Sr3GaPO3 (P63/mmc)

Sr3GaPO3 was built from Sr3BPO3 (P63/mmc) by replacing B by Ga.

Structure relaxed by r2SCAN in our DFT code. Also run on that structure: the hybrid HSE06 (our DFT code). Relaxed separately: PBEsol (our DFT code).

Computing times, on virtual CPUs of a shared AMD EPYC server
Method | k-points | One run
r2SCAN (our DFT code) | 5×5×2 | 51 s on 1 CPU
PBEsol (our DFT code) | 5×5×2 | 34 s on 1 CPU
r2SCAN+D4 (our DFT code) | 5×5×2 | 24 s on 1 CPU
mTASK (VASP) | 5×5×2 | not given
r2SCANh (our DFT code) | 3×3×1 | 52 s on 1 CPU
HSE06 (our DFT code) | 3×3×1 | 39 s on 1 CPU
One run is the wall time to compute the 16-atom cell from scratch, at fixed geometry with those k-points, plus any analysis of its bands, orbitals and charges, which differs between methods.

A machine-learned potential finds that this structure, once disturbed, distorts and gains at least 19 meV per atom. The formation energy's elemental references include orthorhombic P.

The crystal is hexagonal (P63/mmc). Its primitive cell in extended XYZ format, in Å:
16
Lattice="5.7545 0 0 -2.8772 4.9835 0 0 0 12.3267" pbc="T T T"
Ga 0 3.322 3.082
Ga 2.877 1.661 9.245
O 2.877 0.085 3.082
O 0 4.898 9.245
O 1.365 2.534 9.245
O 1.512 2.449 3.082
O 4.242 2.449 3.082
O -1.365 2.534 9.245
P 0 0 0
P 0 0 6.163
Sr 0 0 3.082
Sr 0 0 9.245
Sr 0 3.322 7.399
Sr 2.877 1.661 4.928
Sr 2.877 1.661 1.236
Sr 0 3.322 11.091

Property | Method and value
Band gap (eV) | r2SCAN gives 1.15, HSE06 gives 1.54, PBEsol gives 0.66
Formation energy (eV/atom) | r2SCAN gives −2.107, PBEsol gives −1.927
Volume per atom (Å³) | r2SCAN gives 22.09, PBEsol gives 21.58
Harmonic-mean electron mass (m_e) | r2SCAN gives 0.236, PBEsol gives 0.187
Highest TO phonon at Γ (cm⁻¹) | r2SCAN gives 813, PBEsol gives 794

In r2SCAN the gap is nearly direct; the valence edge is mainly P p; the conduction edge is mainly Sr s. mTASK in the program VASP disagrees on the band gap, giving 2.66 eV.

At 0 K, r2SCAN finds it unstable, with imaginary vibration at the zone centre (down to 159i cm⁻¹).